Relaxed structures: Ni7Si3

Films of Ni7Si3 with (100) faces were cut to different thicknesses. Each has the bulk's composition, and bare surfaces. The in-plane lattice was held at the bulk's, and all atoms relaxed.

Ni7Si3 (C2/m), relaxed in PBEsol (VASP):
{"group": "C2/m", "cell": {"a": 12.284, "b": 3.63, "c": 4.875, "beta": 103.75}, "sites": [["Ni", "2a", 0, 0, 0], ["Ni", "4i", 0.0847, 0.5, 0.3477], ["Ni", "4i", 0.1205, 0.5, 0.8712], ["Ni", "4i", 0.2063, 0, 0.6407], ["Si", "2c", 0, 0, 0.5], ["Si", "4i", 0.191, 0, 0.1588]]}

The (100) surface of Ni7Si3 (C2/m), 6.0 Å film, relaxed in r2SCAN (VASP):
10
Lattice="3.6413 0 0 0 4.8834 0 0 0 17.924" pbc="T T F"
Si 1.821 1.462 6.698
Ni 1.821 3.904 6.667
Ni 0 0.254 7.699
Ni 0 2.67 7.699
Ni 1.821 1.462 8.962
Si 1.821 3.904 8.962
Ni 0 0.254 10.225
Ni 0 2.67 10.225
Si 1.821 1.462 11.226
Ni 1.821 3.904 11.257

The (100) surface of Ni7Si3 (C2/m), 6.0 Å film, relaxed in PBEsol (VASP):
10
Lattice="3.6299 0 0 0 4.8747 0 0 0 17.924" pbc="T T F"
Si 1.815 1.46 6.698
Ni 1.815 3.897 6.665
Ni 0 0.252 7.703
Ni 0 2.667 7.703
Ni 1.815 1.46 8.962
Si 1.815 3.897 8.962
Ni 0 0.252 10.221
Ni 0 2.667 10.221
Si 1.815 1.46 11.226
Ni 1.815 3.897 11.259

The (100) surface of Ni7Si3 (C2/m), 11.9 Å film, relaxed in r2SCAN (VASP):
20
Lattice="3.6413 0 0 0 4.8834 0 0 0 23.8904" pbc="T T F"
Si 1.821 1.604 6.725
Ni 1.821 3.984 6.688
Ni 0 0.414 7.577
Ni 0 2.815 7.794
Ni 1.821 1.47 9.002
Si 1.821 3.858 8.974
Ni 0 0.045 9.988
Ni 0 2.484 10.35
Si 1.821 1.277 11.278
Ni 1.821 3.833 11.417
Ni 0 0.554 12.474
Si 0 3.11 12.612
Ni 1.821 1.904 13.54
Ni 1.821 4.343 13.903
Si 0 0.529 14.916
Ni 0 2.917 14.889
Ni 1.821 1.573 16.097
Ni 1.821 3.973 16.314
Ni 0 0.403 17.202
Si 0 2.783 17.165

The (100) surface of Ni7Si3 (C2/m), 11.9 Å film, relaxed in PBEsol (VASP):
20
Lattice="3.6299 0 0 0 4.8747 0 0 0 23.8904" pbc="T T F"
Si 1.815 1.57 6.72
Ni 1.815 3.957 6.678
Ni 0 0.38 7.588
Ni 0 2.782 7.775
Ni 1.815 1.466 8.999
Si 1.815 3.854 8.965
Ni 0 0.059 9.999
Ni 0 2.493 10.335
Si 1.815 1.284 11.277
Ni 1.815 3.83 11.411
Ni 0 0.549 12.479
Si 0 3.096 12.613
Ni 1.815 1.886 13.555
Ni 1.815 4.32 13.891
Si 0 0.526 14.925
Ni 0 2.914 14.892
Ni 1.815 1.597 16.115
Ni 1.815 3.999 16.303
Ni 0 0.422 17.212
Si 0 2.81 17.171

The (100) surface of Ni7Si3 (C2/m), 17.9 Å film, relaxed in r2SCAN (VASP):
30
Lattice="3.6413 0 0 0 4.8834 0 0 0 29.8568" pbc="T T F"
Si 1.821 1.597 6.719
Ni 1.821 3.976 6.69
Ni 0 0.409 7.575
Ni 0 2.811 7.8
Ni 1.821 1.47 8.997
Si 1.821 3.858 8.981
Ni 0 0.049 9.992
Ni 0 2.493 10.361
Si 1.821 1.274 11.262
Ni 1.821 3.84 11.432
Ni 0 0.579 12.476
Si 0 3.149 12.638
Ni 1.821 1.962 13.491
Ni 1.821 4.388 13.926
Si 0 0.483 14.928
Ni 0 2.925 14.928
Ni 1.821 1.461 15.93
Ni 1.821 3.887 16.366
Si 0 2.7 17.219
Ni 0 0.387 17.381
Ni 1.821 2.009 18.425
Si 1.821 4.575 18.595
Ni 0 3.357 19.496
Ni 0 0.917 19.865
Si 1.821 1.992 20.876
Ni 1.821 4.379 20.86
Ni 0 3.039 22.057
Ni 0 0.557 22.282
Si 1.821 4.253 23.137
Ni 1.821 1.873 23.166

The (100) surface of Ni7Si3 (C2/m), 17.9 Å film, relaxed in PBEsol (VASP):
30
Lattice="3.6299 0 0 0 4.8747 0 0 0 29.8568" pbc="T T F"
Si 1.815 1.56 6.707
Ni 1.815 3.949 6.67
Ni 0 0.373 7.58
Ni 0 2.776 7.769
Ni 1.815 1.467 8.986
Si 1.815 3.854 8.965
Ni 0 0.068 9.997
Ni 0 2.507 10.334
Si 1.815 1.284 11.255
Ni 1.815 3.837 11.422
Ni 0 0.569 12.476
Si 0 3.13 12.631
Ni 1.815 1.945 13.498
Ni 1.815 4.367 13.917
Si 0 0.482 14.928
Ni 0 2.92 14.928
Ni 1.815 1.472 15.94
Ni 1.815 3.894 16.359
Si 0 2.71 17.226
Ni 0 0.396 17.381
Ni 1.815 2.002 18.435
Si 1.815 4.555 18.602
Ni 0 3.332 19.523
Ni 0 0.897 19.86
Si 1.815 1.985 20.892
Ni 1.815 4.372 20.871
Ni 0 3.063 22.088
Ni 0 0.592 22.276
Ni 1.815 1.89 23.187
Si 1.815 4.279 23.15
